Computed properties of Ag3AuCu2Sn2 (Pm)

The starting structure is that of Cu3Sn (P6_3/mmc), with 1/2 of the Cu replaced by Ag and 1/6 of the Cu replaced by Au in one ordered arrangement.

How was it computed?
We optimised the atoms and lattice with plane-wave PBEsol in VASP, keeping the symmetry. For comparison we relaxed it with the machine-learned potential PET-MAD-S 1.6.

Computing times, on virtual CPUs of a shared server
Method | k-points | One run
PBEsol (VASP) | 8×9×8 | 3.6 min on 6 CPUs
PET-MAD-S 1.6 | n/a | under 1 s on 1 CPU
One run is the wall time to compute the 8-atom cell from scratch, at fixed geometry with those k-points, plus any analysis of its bands, orbitals and charges, which differs between methods.

The density of states is a broadened average over interpolated bands, and can be 20% or more from the value at the Fermi level itself.

Where are the atoms?
The crystal is monoclinic (Pm). Its primitive cell in extended XYZ format, in Å:
8
Lattice="3.0111 5.0965 0 0 0 4.5317 2.8576 -5.0973 0" pbc="T T T"
Cu 2.932 -3.5 0
Cu 1.408 0.873 2.266
Ag 4.538 0.877 2.266
Ag 3.035 3.416 2.266
Ag 1.394 -0.752 0
Sn 2.931 -1.762 2.266
Sn 2.871 1.667 0
Au 4.367 -0.823 0

What is known of its stability?
At 0 K, PET-MAD-S 1.6 finds no imaginary vibration in a supercell of 64 atoms.

What does the calculation predict?
Property | Method and value
Formation energy (eV/atom) | PBEsol gives −0.006, PET-MAD-S 1.6 gives 0.069
Volume per atom (Å³) | PBEsol gives 16.94, PET-MAD-S 1.6 gives 17.45
Bulk modulus (GPa) | PET-MAD-S 1.6 gives 92
Density of states at E_F (states/eV per atom) | PBEsol gives 0.27

It has no band gap in PBEsol.